Relaxed structures: GaAl3As4

Biaxial strain was applied to GaAl3As4 in the (0001) plane. Positive strain is tensile. Indices refer to the conventional cell of the ordered crystal (R3m). On the cubic axes of the simpler crystal in which Al and Ga aren't told apart, (0001) is of the type {111}. The atoms and the rest of the lattice relaxed, so that the only stress is the imposed one.

GaAl3As4 (R3m), relaxed in WC (SIESTA):
{"group": "R3m", "cell": {"a": 4.038, "c": 39.55}, "sites": [["Al", "3a", 0, 0, 0.2501], ["Al", "3a", 0, 0, 0.5], ["Al", "3a", 0, 0, 0.75], ["As", "3a", 0, 0, 0.1875], ["As", "3a", 0, 0, 0.4375], ["As", "3a", 0, 0, 0.6876], ["As", "3a", 0, 0, 0.9374], ["Ga", "3a", 0, 0, 0.9999]]}

GaAl3As4 (R3m), -1% biaxial strain in the (0001) plane, relaxed in PBEsol (VASP):
{"group": "R3m", "cell": {"a": 3.975, "c": 39.531}, "sites": [["Al", "3a", 0, 0, 0.25], ["Al", "3a", 0, 0, 0.4998], ["Al", "3a", 0, 0, 0.7497], ["As", "3a", 0, 0, 0.1878], ["As", "3a", 0, 0, 0.4376], ["As", "3a", 0, 0, 0.6876], ["As", "3a", 0, 0, 0.9378], ["Ga", "3a", 0, 0, 0.9997]]}

GaAl3As4 (R3m), -1% biaxial strain in the (0001) plane, relaxed in WC (SIESTA):
{"group": "R3m", "cell": {"a": 3.998, "c": 39.755}, "sites": [["Al", "3a", 0, 0, 0.2502], ["Al", "3a", 0, 0, 0.5002], ["Al", "3a", 0, 0, 0.7501], ["As", "3a", 0, 0, 0.0624], ["As", "3a", 0, 0, 0.3123], ["As", "3a", 0, 0, 0.5623], ["As", "3a", 0, 0, 0.8123], ["Ga", "3a", 0, 0, 0.0003]]}

GaAl3As4 (R3m), -2% biaxial strain in the (0001) plane, relaxed in PBEsol (VASP):
{"group": "R3m", "cell": {"a": 3.934, "c": 39.747}, "sites": [["Al", "3a", 0, 0, 0.2505], ["Al", "3a", 0, 0, 0.5004], ["Al", "3a", 0, 0, 0.7502], ["As", "3a", 0, 0, 0.062], ["As", "3a", 0, 0, 0.3123], ["As", "3a", 0, 0, 0.5622], ["As", "3a", 0, 0, 0.812], ["Ga", "3a", 0, 0, 0.0005]]}

GaAl3As4 (R3m), -2% biaxial strain in the (0001) plane, relaxed in WC (SIESTA):
{"group": "R3m", "cell": {"a": 3.957, "c": 39.966}, "sites": [["Al", "3a", 0, 0, 0.2498], ["Al", "3a", 0, 0, 0.4996], ["Al", "3a", 0, 0, 0.7496], ["As", "3a", 0, 0, 0.1879], ["As", "3a", 0, 0, 0.4379], ["As", "3a", 0, 0, 0.6879], ["As", "3a", 0, 0, 0.9378], ["Ga", "3a", 0, 0, 0.9995]]}

GaAl3As4 (R3m), -3% biaxial strain in the (0001) plane, relaxed in PBEsol (VASP):
{"group": "R3m", "cell": {"a": 3.894, "c": 39.969}, "sites": [["Al", "3a", 0, 0, 0.2507], ["Al", "3a", 0, 0, 0.5006], ["Al", "3a", 0, 0, 0.7504], ["As", "3a", 0, 0, 0.0618], ["As", "3a", 0, 0, 0.3121], ["As", "3a", 0, 0, 0.562], ["As", "3a", 0, 0, 0.8118], ["Ga", "3a", 0, 0, 0.0007]]}

GaAl3As4 (R3m), -3% biaxial strain in the (0001) plane, relaxed in WC (SIESTA):
{"group": "R3m", "cell": {"a": 3.917, "c": 40.183}, "sites": [["Al", "3a", 0, 0, 0.2506], ["Al", "3a", 0, 0, 0.5006], ["Al", "3a", 0, 0, 0.7504], ["As", "3a", 0, 0, 0.0619], ["As", "3a", 0, 0, 0.312], ["As", "3a", 0, 0, 0.5619], ["As", "3a", 0, 0, 0.8118], ["Ga", "3a", 0, 0, 0.0007]]}

GaAl3As4 (R3m), -3% biaxial strain in the (0001) plane, other dimensions held, relaxed in PBEsol (VASP):
{"group": "R3m", "cell": {"a": 3.894, "c": 39.321}, "sites": [["Al", "3a", 0, 0, 0.2505], ["Al", "3a", 0, 0, 0.5004], ["Al", "3a", 0, 0, 0.7502], ["As", "3a", 0, 0, 0.062], ["As", "3a", 0, 0, 0.3123], ["As", "3a", 0, 0, 0.5622], ["As", "3a", 0, 0, 0.812], ["Ga", "3a", 0, 0, 0.0005]]}

GaAl3As4 (R3m), -3% biaxial strain in the (0001) plane, other dimensions held, relaxed in WC (SIESTA):
{"group": "R3m", "cell": {"a": 3.917, "c": 39.55}, "sites": [["Al", "3a", 0, 0, 0.2504], ["Al", "3a", 0, 0, 0.5004], ["Al", "3a", 0, 0, 0.7503], ["As", "3a", 0, 0, 0.0621], ["As", "3a", 0, 0, 0.3121], ["As", "3a", 0, 0, 0.5621], ["As", "3a", 0, 0, 0.812], ["Ga", "3a", 0, 0, 0.0005]]}
